Relaxed structures: BaSrMo2O6

Biaxial strain was applied to BaSrMo2O6 in the (001) plane. Positive strain is tensile. The atoms and the rest of the lattice relaxed, so that the only stress is the imposed one.

BaSrMo2O6 (P4/mmm), -1.2% biaxial strain in the (001) plane, relaxed in PBEsol (VASP):
{"group": "P4/mmm", "cell": {"a": 3.94, "c": 8.02}, "sites": [["Ba", "1a", 0, 0, 0], ["Mo", "2h", 0.5, 0.5, 0.2539], ["O", "1c", 0.5, 0.5, 0], ["O", "1d", 0.5, 0.5, 0.5], ["O", "4i", 0, 0.5, 0.2573], ["Sr", "1b", 0, 0, 0.5]]}

BaSrMo2O6 (P4/mmm), -2.4% biaxial strain in the (001) plane, relaxed in PBEsol (VASP):
{"group": "P4/mmm", "cell": {"a": 3.893, "c": 8.072}, "sites": [["Ba", "1a", 0, 0, 0], ["Mo", "2h", 0.5, 0.5, 0.254], ["O", "1c", 0.5, 0.5, 0], ["O", "1d", 0.5, 0.5, 0.5], ["O", "4i", 0, 0.5, 0.2574], ["Sr", "1b", 0, 0, 0.5]]}

BaSrMo2O6 (P4/mmm), -3.6% biaxial strain in the (001) plane, relaxed in PBEsol (VASP):
{"group": "P4/mmm", "cell": {"a": 3.845, "c": 8.137}, "sites": [["Ba", "1a", 0, 0, 0], ["Mo", "2h", 0.5, 0.5, 0.2541], ["O", "1c", 0.5, 0.5, 0], ["O", "1d", 0.5, 0.5, 0.5], ["O", "4i", 0, 0.5, 0.2573], ["Sr", "1b", 0, 0, 0.5]]}

BaSrMo2O6 (P4/mmm), -3.6% biaxial strain in the (001) plane, other dimensions held, relaxed in PBEsol (VASP):
{"group": "P4/mmm", "cell": {"a": 3.845, "c": 7.972}, "sites": [["Ba", "1a", 0, 0, 0], ["Mo", "2h", 0.5, 0.5, 0.2536], ["O", "1c", 0.5, 0.5, 0], ["O", "1d", 0.5, 0.5, 0.5], ["O", "4i", 0, 0.5, 0.2575], ["Sr", "1b", 0, 0, 0.5]]}
